Monoclinic In2Ga6As2Bi3Sb3 from first principles

In2Ga6As2Bi3Sb3 was derived from InAl3PSb3 (Pmm2; itself made from AlSb by substitution) by replacing P by As, then replacing Al by Ga, then replacing 50% of the Sb by Bi in an ordered pattern.

Method
We optimised the atoms and lattice with plane-wave r2SCAN in VASP, keeping the symmetry. For comparison we relaxed it with PBEsol (GPAW) and the machine-learned potential PET-OMAD-S.

Computing times, on virtual CPUs of a shared Intel Xeon server
Method | k-points | One run
r2SCAN (VASP) | 5×5×5 | not given
r2SCAN (GPAW) | 5×5×5 | 37 min on 8 CPUs
PBEsol (GPAW) | 5×5×5 | 11 min on 8 CPUs
SCAN+rVV10 (VASP) | 5×5×5 | not given
PET-OMAD-S | n/a | under 1 s on 1 CPU
One run is the wall time to compute the 16-atom cell from scratch, at fixed geometry with those k-points, plus any analysis of its bands, orbitals and charges, which differs between methods.

Structure
The crystal is monoclinic (C2). Its primitive cell in extended XYZ format, in Å:
16
Lattice="-4.376 4.3774 0 4.3799 4.3813 0 -0.002 -4.3794 -12.4652" pbc="T T T"
Ga 4.34 4.355 -0.17
Ga 0.042 4.405 -0.17
Ga 0.018 4.328 -5.946
Ga -0.016 0.051 -5.946
Ga -2.237 2.205 -3.299
Ga 2.238 2.174 -3.299
As 2.191 4.38 -4.603
As -2.187 4.378 -4.639
In -2.171 2.227 -9.283
In 2.173 2.152 -9.283
Bi -2.189 -0.001 -11.072
Bi -0.001 -2.19 -7.481
Bi 0.001 2.19 -1.751
Sb 2.189 0.001 -11.078
Sb 0.001 2.19 -7.518
Sb 0.003 6.569 -1.72

Properties
Property | Method and value
Formation energy (eV/atom) | r2SCAN gives −0.160, PBEsol gives −0.063, PET-OMAD-S gives −0.052
Volume per atom (Å³) | r2SCAN gives 29.87, PBEsol gives 29.54, PET-OMAD-S gives 29.50
Bulk modulus (GPa) | PET-OMAD-S gives 46

It has no band gap in r2SCAN.

Stability
At 0 K, PET-OMAD-S finds no imaginary vibration in a supercell of 64 atoms. Its r2SCAN energy of mixing from InGa3AsSb3 and InGa3AsBi3 in the Pmm2 structure is +3 meV/atom.